Ba4Hf2ZrTiS12 (I4mm)

Ba4Hf2ZrTiS12 was modelled from Ba2HfTiO6 (Pm; itself made from BaTiO3 by substitution) by replacing O by S, then replacing 50% of the Ti by Zr in an ordered pattern.

Method
Quantum ESPRESSO relaxed the cell in PBEsol, with GBRV 1.5 ultrasoft PBEsol pseudopotentials, cutoffs of 45 Ry for the orbitals and 360 Ry for the density, and Gaussian smearing of 0.02 eV. That geometry also served for G0W0@r2SCAN (VASP). A copy was also relaxed with the machine-learned potential SevenNet-l3i5.

Computing times, on virtual CPUs of a shared Intel Xeon server
Method | k-points | One run
PBEsol (Quantum ESPRESSO) | 3×3×3 | 6.7 min on 8 CPUs
r2SCAN (GPAW) | 3×3×3 | not given
TM (VASP) | 3×3×3 | not given
M08-SO (VASP) | 2×2×2 | not given
HSE06 (VASP) | 2×2×2 | not given
G0W0@r2SCAN (VASP) | 2×2×2 | not given
evGW@r2SCAN (VASP) | 2×2×2 | not given
SevenNet-l3i5 | n/a | under 1 s on 1 CPU
One run is the wall time to compute the 20-atom cell from scratch, at fixed geometry with those k-points, plus any analysis of its bands, orbitals and charges, which differs between methods.

A machine-learned potential finds that this structure, once disturbed, distorts and gains at least 13 meV per atom. The G0W0@r2SCAN gap is rough, as its basis and k-mesh aren't fully converged. The formation energy's elemental references include the S8 molecule.

Properties
Property | PBEsol | G0W0@r2SCAN | SevenNet-l3i5
Band gap (eV) | 0.21 | 1.31 | n/a
Formation energy (eV/atom) | −1.838 | n/a | −1.768
Volume per atom (Å³) | 23.74 | n/a | 24.75

evGW@r2SCAN tends to overestimate gaps. The self-consistent evGW@r2SCAN in the program VASP gives a band gap of 1.57 eV. M08-SO typically makes a semiconductor's gap 1.7 eV too wide. The hybrid M08-SO in the program VASP disagrees on the band gap, giving 3.33 eV.

Stability
At 0 K, SevenNet-l3i5 finds it unstable, with imaginary vibration at the zone centre (down to 74i cm⁻¹).

Structure
Tetragonal, I4mm (No. 107), with a = 9.816 Å, c = 9.855 Å
S 8d (0, 0.245, 0.503), 8d (0, 0.250, 0.008), 4b (0, 1/2, 0.252), 2a (0, 0, 0.254), 2a (0, 0, 0.741)
Zr 2a (0, 0, 0.985)
Ti 2a (0, 0, 0.484)
Ba 8c (0.250, 0.250, 0.247)
Hf 4b (0, 1/2, 0.499)